Crystal record: NbRu4Al3 (I41/amd)

This crystal was built from MoRu4Al3 (P4/mmm) by replacing Mo by Nb, then rearranging the Al and Nb atoms into a pattern of space group I41/amd.

r2SCAN: meta-GGA DFT (our DFT code), gave the structure
HSE06: hybrid DFT (our DFT code), at the r2SCAN geometry
PBEsol: plane-wave DFT (our DFT code), relaxed for itself

Computing times, on virtual CPUs of a shared AMD EPYC server
Method | k-points | One run
r2SCAN (our DFT code) | 6×6×6 | 83 s on 1 CPU
r2SCAN (VASP) | 6×6×6 | not given
PBEsol (our DFT code) | 6×6×6 | 44 s on 1 CPU
r2SCAN-L (VASP) | 6×6×6 | not given
r2SCAN (our DFT code, second run) | 6×6×6 | 47 s on 1 CPU
HSE06 (our DFT code) | 6×6×6 | 93 s on 12 CPUs
One run is the wall time to compute the 16-atom cell from scratch, at fixed geometry with those k-points, plus any analysis of its bands, orbitals and charges, which differs between methods.

HSE06 tends to make a metal's bands too wide and its moments too large, so a GGA is often nearer to measurement. The density of states is a broadened average over interpolated bands, and can be 20% or more from the value at the Fermi level itself.

Property | Method and value
Formation energy (eV/atom) | r2SCAN gives −0.746, PBEsol gives −0.648
Volume per atom (Å³) | r2SCAN gives 13.92, PBEsol gives 13.77
Bulk modulus (GPa) | PBEsol gives 233
Density of states within 0.4 eV of E_F (states/eV per atom) | r2SCAN gives 0.53, HSE06 gives 0.33, PBEsol gives 0.58
Shear modulus (GPa) | PBEsol gives 114
Debye temperature from elasticity (K) | PBEsol gives 501

It has no band gap in r2SCAN, and the states at the Fermi level are mainly Ru d. It has none in HSE06 either.

At 0 K, PBEsol finds no imaginary vibration at the zone centre. In r2SCAN another ordering, of space group P4/mmm, lies 5 meV/atom lower.

The crystal is tetragonal (I41/amd). Its primitive cell in POSCAR format:
NbRu4Al3
1.0
-4.2838 4.2838 0
-4.2838 -4.2838 0
4.2838 0 6.0672
Al Nb Ru
6 2 8
Direct
0.2544 0.2544 0.5087
0.7456 0.7456 0.4913
0.9956 0.4956 0.9913
0.5044 0.0044 0.0087
0.25 0.75 0.5
0 0 0
0.75 0.25 0.5
0.5 0.5 0
0.3674 0.875 0.25
0.8826 0.375 0.25
0.625 0.1174 0.75
0.125 0.6326 0.75
0.8826 0.875 0.25
0.3674 0.375 0.25
0.125 0.1174 0.75
0.625 0.6326 0.75